Relaxed structures: TaWMo5

One point defect at a time was put into TaWMo5: Ta-on-Mo antisite (site 5 of 5); Mo-on-Ta antisite. The perfect cell has 35 atoms. Its lattice was held, and the atoms relaxed.

A neutral Ta-on-Mo antisite (site 5 of 5) in TaWMo5 (I4mm), 35-atom cell, relaxed in r2SCAN (doubtful: the result may have an error that comes from the set-up or the analysis):
{"group": "I4", "cell": {"a": 7.087, "c": 22.255}, "sites": [["Mo", "2a", 0, 0, 0.3431], ["Mo", "2a", 0, 0, 0.4843], ["Mo", "2a", 0, 0, 0.6259], ["Mo", "2a", 0, 0, 0.9156], ["Mo", "8c", 0.0991, 0.2998, 0.4153], ["Mo", "8c", 0.0997, 0.2998, 0.1258], ["Mo", "8c", 0.1001, 0.3001, 0.9846], ["Mo", "8c", 0.1007, 0.2999, 0.2742], ["Mo", "8c", 0.1012, 0.3021, 0.8439], ["Ta", "2a", 0, 0, 0.1999], ["Ta", "2a", 0, 0, 0.7755], ["Ta", "8c", 0.1011, 0.3021, 0.6993], ["W", "2a", 0, 0, 0.057], ["W", "8c", 0.0998, 0.3, 0.5566]]}

A neutral Ta-on-Mo antisite (site 5 of 5) in TaWMo5 (I4mm), 35-atom cell, relaxed in PBEsol (doubtful: the result may have an error that comes from the set-up or the analysis):
{"group": "I4", "cell": {"a": 7.043, "c": 22.11}, "sites": [["Mo", "2a", 0, 0, 0.3432], ["Mo", "2a", 0, 0, 0.4843], ["Mo", "2a", 0, 0, 0.6261], ["Mo", "2a", 0, 0, 0.9156], ["Mo", "8c", 0.0992, 0.2998, 0.4153], ["Mo", "8c", 0.0997, 0.2999, 0.126], ["Mo", "8c", 0.1001, 0.3, 0.9846], ["Mo", "8c", 0.1004, 0.2999, 0.2741], ["Mo", "8c", 0.1011, 0.302, 0.8439], ["Ta", "2a", 0, 0, 0.2], ["Ta", "2a", 0, 0, 0.7753], ["Ta", "8c", 0.1011, 0.302, 0.6994], ["W", "2a", 0, 0, 0.0569], ["W", "8c", 0.0998, 0.3, 0.5565]]}

A neutral Mo-on-Ta antisite in TaWMo5 (I4mm), 35-atom cell, relaxed in r2SCAN:
{"group": "I4", "cell": {"a": 7.087, "c": 22.255}, "sites": [["Mo", "2a", 0, 0, 0.1429], ["Mo", "2a", 0, 0, 0.2843], ["Mo", "2a", 0, 0, 0.426], ["Mo", "2a", 0, 0, 0.5743], ["Mo", "2a", 0, 0, 0.7155], ["Mo", "2a", 0, 0, 0.9999], ["Mo", "8c", 0.099, 0.2982, 0.0737], ["Mo", "8c", 0.099, 0.2982, 0.9267], ["Mo", "8c", 0.1001, 0.2999, 0.7847], ["Mo", "8c", 0.1002, 0.2999, 0.2151], ["Mo", "8c", 0.1009, 0.3002, 0.643], ["Ta", "8c", 0.099, 0.3, 0.5], ["W", "2a", 0, 0, 0.8568], ["W", "8c", 0.1008, 0.3002, 0.357]]}

A neutral Mo-on-Ta antisite in TaWMo5 (I4mm), 35-atom cell, relaxed in PBEsol:
{"group": "I4", "cell": {"a": 7.043, "c": 22.11}, "sites": [["Mo", "2a", 0, 0, 0.1429], ["Mo", "2a", 0, 0, 0.2842], ["Mo", "2a", 0, 0, 0.4262], ["Mo", "2a", 0, 0, 0.5743], ["Mo", "2a", 0, 0, 0.7154], ["Mo", "2a", 0, 0, 0], ["Mo", "8c", 0.0991, 0.2983, 0.0736], ["Mo", "8c", 0.0991, 0.2984, 0.9269], ["Mo", "8c", 0.1001, 0.2999, 0.7846], ["Mo", "8c", 0.1002, 0.2999, 0.215], ["Mo", "8c", 0.1009, 0.3002, 0.643], ["Ta", "8c", 0.0994, 0.3001, 0.5], ["W", "2a", 0, 0, 0.8568], ["W", "8c", 0.1008, 0.3002, 0.3569]]}
